Relaxed structures: Ta2Co

A uniaxial stress strained Ta2Co along [110]. Positive strain is tensile. The atoms and the rest of the lattice relaxed, so that the only stress is the imposed one.

Ta2Co (I4/mcm), -3% uniaxial strain along [110], relaxed in r2SCAN (VASP):
{"group": "Fmmm", "cell": {"a": 4.995, "b": 8.346, "c": 8.767}, "sites": [["Co", "8f", 0.25, 0.25, 0.25], ["Ta", "8h", 0, 0.1626, 0.5], ["Ta", "8i", 0, 0, 0.1601]]}

Ta2Co (I4/mcm), -3% uniaxial strain along [110], relaxed in PBEsol (VASP):
{"group": "Fmmm", "cell": {"a": 4.95, "b": 8.311, "c": 8.718}, "sites": [["Co", "8f", 0.25, 0.25, 0.25], ["Ta", "8h", 0, 0.1622, 0.5], ["Ta", "8i", 0, 0, 0.1597]]}

Ta2Co (I4/mcm), -1.5% uniaxial strain along [110], relaxed in r2SCAN (VASP):
{"group": "Fmmm", "cell": {"a": 4.98, "b": 8.475, "c": 8.684}, "sites": [["Co", "8f", 0.25, 0.25, 0.25], ["Ta", "8h", 0, 0.1621, 0.5], ["Ta", "8i", 0, 0, 0.1608]]}

Ta2Co (I4/mcm), -1.5% uniaxial strain along [110], relaxed in PBEsol (VASP):
{"group": "Fmmm", "cell": {"a": 4.934, "b": 8.439, "c": 8.64}, "sites": [["Co", "8f", 0.25, 0.25, 0.25], ["Ta", "8h", 0, 0.1616, 0.5], ["Ta", "8i", 0, 0, 0.1604]]}

Ta2Co (I4/mcm), +1.5% uniaxial strain along [110], relaxed in r2SCAN (VASP):
{"group": "Fmmm", "cell": {"a": 4.958, "b": 8.526, "c": 8.733}, "sites": [["Co", "8f", 0.25, 0.25, 0.25], ["Ta", "8h", 0, 0.162, 0], ["Ta", "8i", 0, 0, 0.3392]]}

Ta2Co (I4/mcm), +3% uniaxial strain along [110], relaxed in r2SCAN (VASP):
{"group": "Fmmm", "cell": {"a": 4.952, "b": 8.446, "c": 8.862}, "sites": [["Co", "8f", 0.25, 0.25, 0.25], ["Ta", "8h", 0, 0.1626, 0], ["Ta", "8i", 0, 0, 0.3399]]}

Ta2Co (I4/mcm), +3% uniaxial strain along [110], relaxed in PBEsol (VASP):
{"group": "Fmmm", "cell": {"a": 4.898, "b": 8.427, "c": 8.825}, "sites": [["Co", "8f", 0.25, 0.25, 0.25], ["Ta", "8h", 0, 0.1621, 0], ["Ta", "8i", 0, 0, 0.3403]]}

Ta2Co (I4/mcm), +3% uniaxial strain along [110], other dimensions held, relaxed in r2SCAN (VASP):
{"group": "Fmmm", "cell": {"a": 4.967, "b": 8.604, "c": 8.862}, "sites": [["Co", "8f", 0.25, 0.25, 0.25], ["Ta", "8h", 0, 0.1624, 0.5], ["Ta", "8i", 0, 0, 0.1608]]}

Ta2Co (I4/mcm), +3% uniaxial strain along [110], other dimensions held, relaxed in PBEsol (VASP):
{"group": "Fmmm", "cell": {"a": 4.92, "b": 8.568, "c": 8.825}, "sites": [["Co", "8f", 0.25, 0.25, 0.25], ["Ta", "8h", 0, 0.1619, 0.5], ["Ta", "8i", 0, 0, 0.1603]]}
